Relaxed structures: Fe3GaBi

Biaxial strain was applied to Fe3GaBi in the (0001) plane. Positive strain is tensile. Indices refer to the conventional cell of the ordered crystal (R-3m). The atoms and the rest of the lattice relaxed, so that the only stress is the imposed one.

Fe3GaBi (R-3m), -1.6% biaxial strain in the (0001) plane, spin-polarized, relaxed in PBE (VASP):
{"group": "R-3m", "cell": {"a": 5.278, "c": 18.792}, "sites": [["Bi", "6c", 0, 0, 0.0875], ["Fe", "18h", 0.0089, 0.5044, 0.1125], ["Ga", "6c", 0, 0, 0.332]]}

Fe3GaBi (R-3m), -0.8% biaxial strain in the (0001) plane, spin-polarized, relaxed in PBE (VASP):
{"group": "R-3m", "cell": {"a": 5.321, "c": 18.703}, "sites": [["Bi", "6c", 0, 0, 0.0881], ["Fe", "18h", 0.0104, 0.5052, 0.1123], ["Ga", "6c", 0, 0, 0.3317]]}

Fe3GaBi (R-3m), +0.8% biaxial strain in the (0001) plane, spin-polarized, relaxed in PBE (VASP):
{"group": "R-3m", "cell": {"a": 5.407, "c": 18.533}, "sites": [["Bi", "6c", 0, 0, 0.089], ["Fe", "18h", 0.0139, 0.5069, 0.1121], ["Ga", "6c", 0, 0, 0.3311]]}

Fe3GaBi (R-3m), +1.6% biaxial strain in the (0001) plane, spin-polarized, relaxed in PBE (VASP):
{"group": "R-3m", "cell": {"a": 5.45, "c": 18.447}, "sites": [["Bi", "6c", 0, 0, 0.0896], ["Fe", "18h", 0.0158, 0.5079, 0.112], ["Ga", "6c", 0, 0, 0.3307]]}

Fe3GaBi (R-3m), +1.6% biaxial strain in the (0001) plane, other dimensions held, spin-polarized, relaxed in PBE (VASP):
{"group": "R-3m", "cell": {"a": 5.45, "c": 18.618}, "sites": [["Bi", "6c", 0, 0, 0.0896], ["Fe", "18h", 0.0165, 0.5083, 0.1121], ["Ga", "6c", 0, 0, 0.3306]]}
